Relaxed structures: TiMo2VTe8

Biaxial strain was applied to TiMo2VTe8 in the (001) plane. Positive strain is tensile. Indices refer to the conventional cell of the ordered crystal (Pm). The atoms and the rest of the lattice relaxed, so that the only stress is the imposed one.

TiMo2VTe8 (Pm), -1.2% biaxial strain in the (001) plane, relaxed in PBE+D3(BJ) (VASP):
{"group": "Pm", "cell": {"a": 6.358, "b": 3.4, "c": 13.095, "beta": 90.75}, "sites": [["Mo", "1a", 0.1884, 0, 0.9942], ["Mo", "1a", 0.675, 0, 0.5052], ["Te", "1a", 0.061, 0, 0.6078], ["Te", "1a", 0.4161, 0, 0.34], ["Te", "1a", 0.5797, 0, 0.8974], ["Te", "1a", 0.9289, 0, 0.1549], ["Te", "1b", 0.0765, 0.5, 0.8443], ["Te", "1b", 0.4471, 0.5, 0.1057], ["Te", "1b", 0.5734, 0.5, 0.6586], ["Te", "1b", 0.9166, 0.5, 0.3907], ["Ti", "1b", 0.3076, 0.5, 0.4941], ["V", "1b", 0.8295, 0.5, 0.0071]]}

TiMo2VTe8 (Pm), -2.4% biaxial strain in the (001) plane, relaxed in PBE+D3(BJ) (VASP):
{"group": "Pm", "cell": {"a": 6.279, "b": 3.358, "c": 13.285, "beta": 93.6}, "sites": [["Mo", "1a", 0.1845, 0, 0.0068], ["Mo", "1a", 0.6806, 0, 0.4957], ["Te", "1a", 0.0488, 0, 0.3889], ["Te", "1a", 0.4425, 0, 0.6589], ["Te", "1a", 0.5913, 0, 0.1037], ["Te", "1a", 0.9055, 0, 0.8454], ["Te", "1b", 0.092, 0.5, 0.1557], ["Te", "1b", 0.4244, 0.5, 0.8939], ["Te", "1b", 0.556, 0.5, 0.3426], ["Te", "1b", 0.9397, 0.5, 0.6112], ["Ti", "1b", 0.3121, 0.5, 0.5047], ["V", "1b", 0.8226, 0.5, 0.9924]]}

TiMo2VTe8 (Pm), -3.6% biaxial strain in the (001) plane, relaxed in PBE+D3(BJ) (VASP):
{"group": "Pm", "cell": {"a": 6.203, "b": 3.317, "c": 13.54, "beta": 90.34}, "sites": [["Mo", "1a", 0.2156, 0, 0.9928], ["Mo", "1a", 0.649, 0, 0.506], ["Te", "1a", 0.0329, 0, 0.6134], ["Te", "1a", 0.3941, 0, 0.3431], ["Te", "1a", 0.6088, 0, 0.8953], ["Te", "1a", 0.9602, 0, 0.1525], ["Te", "1b", 0.1025, 0.5, 0.8451], ["Te", "1b", 0.4729, 0.5, 0.106], ["Te", "1b", 0.5423, 0.5, 0.6567], ["Te", "1b", 0.8879, 0.5, 0.3878], ["Ti", "1b", 0.2765, 0.5, 0.4955], ["V", "1b", 0.8573, 0.5, 0.006]]}

TiMo2VTe8 (Pm), -3.6% biaxial strain in the (001) plane, other dimensions held, relaxed in PBE+D3(BJ) (VASP):
{"group": "Pm", "cell": {"a": 6.203, "b": 3.317, "c": 12.984, "beta": 90.65}, "sites": [["Mo", "1a", 0.2094, 0, 0.9934], ["Mo", "1a", 0.6537, 0, 0.5057], ["Te", "1a", 0.0396, 0, 0.6122], ["Te", "1a", 0.3982, 0, 0.3371], ["Te", "1a", 0.601, 0, 0.8944], ["Te", "1a", 0.9509, 0, 0.1576], ["Te", "1b", 0.095, 0.5, 0.8408], ["Te", "1b", 0.4693, 0.5, 0.1082], ["Te", "1b", 0.5501, 0.5, 0.662], ["Te", "1b", 0.896, 0.5, 0.3872], ["Ti", "1b", 0.2861, 0.5, 0.4942], ["V", "1b", 0.8507, 0.5, 0.0071]]}
